Computed properties of CaFeCl5 (C2/c)

This crystal was derived from CaTiF5 (C2/c) by replacing F by Cl, then replacing Ti by Fe.

Our DFT code relaxed the cell in r2SCAN, with our DFT code's soft PAW datasets, plane waves to 500 eV, Gaussian smearing of 0.1 eV. That geometry also served for the hybrid HSE06 (our DFT code). A copy was also relaxed with PBEsol (our DFT code).

Computing times, on virtual CPUs of a shared AMD EPYC server
Method | k-points | One run
r2SCAN (our DFT code) | 6×6×4 | 5.6 min on 2 CPUs
r2SCAN (VASP) | 6×6×4 | not given
PBEsol (our DFT code) | 6×6×4 | 3.1 min on 2 CPUs
r2SCAN (our DFT code, second run) | 6×6×4 | 2.5 min on 2 CPUs
HISS (our DFT code) | 3×3×2 | 2.5 min on 2 CPUs
HSE06 (our DFT code) | 6×6×4 | 5.4 min on 16 CPUs
One run is the wall time to compute the 14-atom cell from scratch, at fixed geometry with those k-points, plus any analysis of its bands, orbitals and charges, which differs between methods.

A machine-learned potential finds that this structure, once disturbed, distorts and gains at least 83 meV per atom. Bulk CaFeCl5 was computed with parallel spins. At its relaxed geometry under PBEsol, the lower of two antiparallel starts ends about 115 meV per magnetic atom lower, so the moment, gap and stability given are not the ground state's.

data_CaFeCl5
_symmetry_space_group_name_H-M 'C2/c'
_symmetry_Int_Tables_number 15
_cell_length_a 10.934
_cell_length_b 7.751
_cell_length_c 9.389
_cell_angle_alpha 90
_cell_angle_beta 114.58
_cell_angle_gamma 90
loop_
_atom_site_label
_atom_site_fract_x
_atom_site_fract_y
_atom_site_fract_z
Cl1 0 0.0875 0.25
Cl2 0.4512 0.2023 0.0211
Cl3 0.2272 0.0644 0.6267
Ca1 0 0.4495 0.25
Fe1 0 0 0

At 0 K, the machine-learned potential MACE-MPA-0 finds it unstable, with imaginary vibration at the zone centre (down to 61i cm⁻¹).

Method | Band gap (eV) | Formation energy (eV/atom) | Spin moment per atom (μB) | Volume per atom (Å³)
r2SCAN | 1.12 | −1.707 | 0.71 | 25.84
HSE06 | 2.27 | n/a | 0.71 | n/a
PBEsol | 0.22 | −1.401 | 0.71 | 25.01

In r2SCAN the valence edge is mainly Cl p; the conduction edge is mainly Fe d. In VASP, r2SCAN gives a band gap of 1.03 eV. The hybrid HISS in our DFT code disagrees on the band gap, giving 2.84 eV. PBEsol+DMFT in the program w2dynamics has no result, as it moved more charge than its fixed density allows.